Relaxed structures: CdSnO3

One point defect at a time was put into CdSnO3: Cd vacancy; Cd-on-Sn antisite; Cd interstitial. The perfect cell has 40 atoms. Its lattice was held, and the atoms relaxed.

CdSnO3 (R-3), relaxed in r2SCAN+D3(BJ):
{"group": "R-3", "cell": {"a": 5.464, "c": 14.943}, "sites": [["Cd", "6c", 0, 0, 0.1341], ["O", "18f", 0.0203, 0.6355, 0.9232], ["Sn", "6c", 0, 0, 0.346]]}

A neutral Cd vacancy in CdSnO3 (R-3), 40-atom cell, spin-polarized, relaxed in r2SCAN:
{"group": "R3", "cell": {"a": 10.952, "c": 15.023}, "sites": [["Cd", "3a", 0, 0, 0.8663], ["Cd", "9b", 0.002, 0.5001, 0.1345], ["Cd", "9b", 0.014, 0.5059, 0.8607], ["O", "9b", 0.0101, 0.6925, 0.0789], ["O", "9b", 0.011, 0.2015, 0.0758], ["O", "9b", 0.0149, 0.1552, 0.7425], ["O", "9b", 0.0193, 0.8421, 0.5909], ["O", "9b", 0.0256, 0.3471, 0.5888], ["O", "9b", 0.152, 0.6778, 0.5911], ["O", "9b", 0.1621, 0.1462, 0.2614], ["O", "9b", 0.1742, 0.0244, 0.4093], ["Sn", "3a", 0, 0, 0.3398], ["Sn", "3a", 0, 0, 0.6525], ["Sn", "9b", 0.0005, 0.5013, 0.3471], ["Sn", "9b", 0.0015, 0.5001, 0.6549]]}

A neutral Cd vacancy in CdSnO3 (R-3), 40-atom cell, spin-polarized, relaxed in PBEsol:
{"group": "R3", "cell": {"a": 10.965, "c": 14.955}, "sites": [["Cd", "3a", 0, 0, 0.8665], ["Cd", "9b", 0.0021, 0.5005, 0.1345], ["Cd", "9b", 0.0137, 0.5059, 0.8618], ["O", "9b", 0.0106, 0.6921, 0.0792], ["O", "9b", 0.0117, 0.2003, 0.0768], ["O", "9b", 0.0137, 0.1544, 0.7434], ["O", "9b", 0.0194, 0.8416, 0.5904], ["O", "9b", 0.0259, 0.3461, 0.5876], ["O", "9b", 0.1529, 0.6783, 0.5903], ["O", "9b", 0.1622, 0.1454, 0.26], ["O", "9b", 0.1743, 0.0231, 0.4097], ["Sn", "3a", 0, 0, 0.3397], ["Sn", "3a", 0, 0, 0.652], ["Sn", "9b", 0.0002, 0.5005, 0.3477], ["Sn", "9b", 0.0018, 0.4995, 0.6545]]}

A neutral Cd vacancy in CdSnO3 (R-3), 40-atom cell, spin-polarized, relaxed in r2SCAN+D3(BJ):
{"group": "R3", "cell": {"a": 10.928, "c": 14.943}, "sites": [["Cd", "3a", 0, 0, 0.8666], ["Cd", "9b", 0.002, 0.5001, 0.1344], ["Cd", "9b", 0.0136, 0.5057, 0.8608], ["O", "9b", 0.0103, 0.6925, 0.0791], ["O", "9b", 0.0111, 0.2007, 0.0761], ["O", "9b", 0.015, 0.1552, 0.7429], ["O", "9b", 0.0191, 0.8419, 0.5908], ["O", "9b", 0.0257, 0.3469, 0.5888], ["O", "9b", 0.1519, 0.6779, 0.5908], ["O", "9b", 0.1621, 0.1458, 0.2606], ["O", "9b", 0.1743, 0.0245, 0.4095], ["Sn", "3a", 0, 0, 0.3395], ["Sn", "3a", 0, 0, 0.6524], ["Sn", "9b", 0.0004, 0.5013, 0.3475], ["Sn", "9b", 0.0016, 0.5002, 0.6547]]}

A neutral Cd-on-Sn antisite in CdSnO3 (R-3), 40-atom cell, spin-polarized, relaxed in r2SCAN:
{"group": "R3", "cell": {"a": 10.952, "c": 15.023}, "sites": [["Cd", "3a", 0, 0, 0.1392], ["Cd", "3a", 0, 0, 0.3485], ["Cd", "3a", 0, 0, 0.8652], ["Cd", "9b", 0.1656, 0.831, 0.4675], ["Cd", "9b", 0.1661, 0.3347, 0.199], ["O", "9b", 0.0084, 0.692, 0.0761], ["O", "9b", 0.0096, 0.1896, 0.0762], ["O", "9b", 0.0154, 0.1562, 0.7428], ["O", "9b", 0.0265, 0.8496, 0.5897], ["O", "9b", 0.0265, 0.3501, 0.5901], ["O", "9b", 0.1523, 0.6779, 0.5897], ["O", "9b", 0.163, 0.1461, 0.2539], ["O", "9b", 0.1739, 0.4775, 0.0799], ["Sn", "3a", 0, 0, 0.6537], ["Sn", "9b", 0.0002, 0.4992, 0.3456], ["Sn", "9b", 0.002, 0.5017, 0.654]]}

A neutral Cd-on-Sn antisite in CdSnO3 (R-3), 40-atom cell, spin-polarized, relaxed in PBEsol:
{"group": "R3", "cell": {"a": 10.965, "c": 14.955}, "sites": [["Cd", "3a", 0, 0, 0.1394], ["Cd", "3a", 0, 0, 0.3496], ["Cd", "3a", 0, 0, 0.866], ["Cd", "9b", 0.1658, 0.8318, 0.4663], ["Cd", "9b", 0.1667, 0.3352, 0.1991], ["O", "9b", 0.0083, 0.6915, 0.0768], ["O", "9b", 0.0105, 0.1892, 0.0768], ["O", "9b", 0.0148, 0.1558, 0.7435], ["O", "9b", 0.0258, 0.3495, 0.5894], ["O", "9b", 0.0268, 0.8493, 0.5889], ["O", "9b", 0.1527, 0.6784, 0.5889], ["O", "9b", 0.1612, 0.1468, 0.2538], ["O", "9b", 0.1745, 0.4771, 0.0811], ["Sn", "3a", 0, 0, 0.6533], ["Sn", "9b", 0, 0.4988, 0.3458], ["Sn", "9b", 0.0012, 0.5018, 0.6535]]}

A neutral Cd-on-Sn antisite in CdSnO3 (R-3), 40-atom cell, spin-polarized, relaxed in r2SCAN+D3(BJ):
{"group": "R3", "cell": {"a": 10.928, "c": 14.943}, "sites": [["Cd", "3a", 0, 0, 0.1389], ["Cd", "3a", 0, 0, 0.3486], ["Cd", "3a", 0, 0, 0.8653], ["Cd", "9b", 0.1655, 0.8311, 0.4673], ["Cd", "9b", 0.1661, 0.3346, 0.1991], ["O", "9b", 0.0085, 0.6921, 0.0765], ["O", "9b", 0.0097, 0.1898, 0.0766], ["O", "9b", 0.0153, 0.1561, 0.7431], ["O", "9b", 0.0265, 0.8495, 0.5894], ["O", "9b", 0.0266, 0.3501, 0.5898], ["O", "9b", 0.1523, 0.6779, 0.5895], ["O", "9b", 0.1628, 0.1459, 0.2536], ["O", "9b", 0.1741, 0.4777, 0.0801], ["Sn", "3a", 0, 0, 0.6535], ["Sn", "9b", 0.0002, 0.4993, 0.3458], ["Sn", "9b", 0.002, 0.5017, 0.6538]]}

A neutral Cd interstitial in CdSnO3 (R-3), 40-atom cell, relaxed in r2SCAN:
{"group": "R-3", "cell": {"a": 10.952, "c": 15.023}, "sites": [["Cd", "3a", 0, 0, 0], ["Cd", "6c", 0, 0, 0.3849], ["Cd", "18f", 0.0071, 0.5048, 0.3656], ["O", "18f", 0.0062, 0.6453, 0.2423], ["O", "18f", 0.0103, 0.1967, 0.5753], ["O", "18f", 0.0109, 0.8479, 0.1022], ["O", "18f", 0.0317, 0.1666, 0.2599], ["Sn", "6c", 0, 0, 0.1833], ["Sn", "18f", 0.0011, 0.5064, 0.8489]]}

A neutral Cd interstitial in CdSnO3 (R-3), 40-atom cell, relaxed in PBEsol:
{"group": "R-3", "cell": {"a": 10.965, "c": 14.955}, "sites": [["Cd", "3a", 0, 0, 0], ["Cd", "6c", 0, 0, 0.3865], ["Cd", "18f", 0.0065, 0.5047, 0.3661], ["O", "18f", 0.0054, 0.645, 0.243], ["O", "18f", 0.0107, 0.8476, 0.1018], ["O", "18f", 0.0113, 0.197, 0.5761], ["O", "18f", 0.031, 0.1666, 0.2612], ["Sn", "6c", 0, 0, 0.184], ["Sn", "18f", 0.0011, 0.5062, 0.8494]]}

A neutral Cd interstitial in CdSnO3 (R-3), 40-atom cell, relaxed in r2SCAN+D3(BJ):
{"group": "R-3", "cell": {"a": 10.928, "c": 14.943}, "sites": [["Cd", "3a", 0, 0, 0], ["Cd", "6c", 0, 0, 0.3858], ["Cd", "18f", 0.007, 0.505, 0.3657], ["O", "18f", 0.0056, 0.6445, 0.2425], ["O", "18f", 0.0105, 0.8476, 0.1026], ["O", "18f", 0.0105, 0.1971, 0.5755], ["O", "18f", 0.0323, 0.1669, 0.2609], ["Sn", "6c", 0, 0, 0.1839], ["Sn", "18f", 0.0011, 0.5068, 0.8494]]}
